Magnetic moments of Ca3GdNiO6 (R-3c)

The starting structure is that of Ca3ScCoO6 (R-3c), with Sc replaced by Gd, and Co replaced by Ni.

Method
VASP relaxed the atoms and the lattice in PBE+U, with PBE PAW potentials (O, Ca_pv, Ni_pv, Gd), a 520 eV cutoff, Gaussian smearing of 0.05 eV, U = 6.2 eV on Ni d, U = 6 eV on Gd f and 4×4×4 k-points along the computed cell's own vectors. The spins are collinear and spin–orbit coupling is left out, so no moment has an orbital part. An atom's moment is the part within a sphere round it, so the atoms' moments needn't add up to the cell's. In a test, such moments on V to Ni lay typically 0.2 to 0.4 μB from measured ordered moments. In a test, a search of spin orders like the one below ended with antiparallel spins for three in four known antiferromagnets, and with parallel ones for seven in eight ferromagnets.

Computing times, on virtual CPUs of a shared Intel Xeon server
Method | k-points | Work | Runs | Total CPU time
PBE+U (VASP) | 4×4×4 | 1 cell of 22 atoms, relaxed | 10 | 19 h
A total includes any relaxation, mostly from another method's geometry, and further runs for band edges, spin states, other properties or references, whose cells and meshes can differ.

The PBE+U formation energy is against the pure elements, each relaxed by the same method but with no U on Ni. It includes the fitted corrections of Wang et al. (2021) that the Materials Project uses: −0.687 eV for each O and −2.541 eV for each Ni. In a test on known compounds, such values lay typically 0.05 eV per atom from measured enthalpies, and over 0.18 in one case of ten. It doesn't show whether the crystal is stable against other compounds.

Results
Property | Method and value
Net spin moment of the 22-atom cell | PBE+U gives 16.00 μB
Formation energy | PBE+U gives −2.842 eV/atom
Volume | PBE+U gives 12.87 Å³ per atom

In PBE+U the state given has parallel spins, and no gap or one of under 0.1 eV. Its spins started with sizes of 3 μB on Ni and 7 μB on Gd. The crystal was first relaxed from a start with parallel spins, and two other patterns of signs were then tried at that geometry. The first state is the one given. The nearest other had antiparallel spins that don't cancel, with a net moment of 2.00 μB for this cell, and lay 4 meV per atom of Gd or Ni above it. So small a difference leaves the true order open. The relaxation kept the symmetry of the atoms and their starting spins. Any distortions of under 0.02 Å were then averaged out.

Structure
The crystal is trigonal (R-3c). Its 22-atom cell in fractional coordinates:
a, b, c = 6.568, 6.568, 6.568 Å; α, β, γ = 90.93°, 90.93°, 90.93°
O 0.9481 0.2979 0.0753
O 0.0519 0.7021 0.9247
O 0.9247 0.0519 0.7021
O 0.2979 0.0753 0.9481
O 0.5519 0.4247 0.2021
O 0.7021 0.9247 0.0519
O 0.5753 0.7979 0.4481
O 0.2021 0.5519 0.4247
O 0.4247 0.2021 0.5519
O 0.4481 0.5753 0.7979
O 0.0753 0.9481 0.2979
O 0.7979 0.4481 0.5753
Ca 0.75 0.1213 0.3787
Ca 0.1213 0.3787 0.75
Ca 0.3787 0.75 0.1213
Ca 0.6213 0.25 0.8787
Ca 0.8787 0.6213 0.25
Ca 0.25 0.8787 0.6213
Ni 0.5 0.5 0.5
Ni 0 0 0
Gd 0.25 0.25 0.25
Gd 0.75 0.75 0.75

Spin moments in μB, in the same order of atoms:
PBE+U: −0.08 −0.08 −0.08 −0.08 −0.08 −0.08 −0.08 −0.08 −0.08 −0.08 −0.08 −0.08 0.01 0.01 0.01 0.01 0.01 0.01 1.48 1.48 6.84 6.84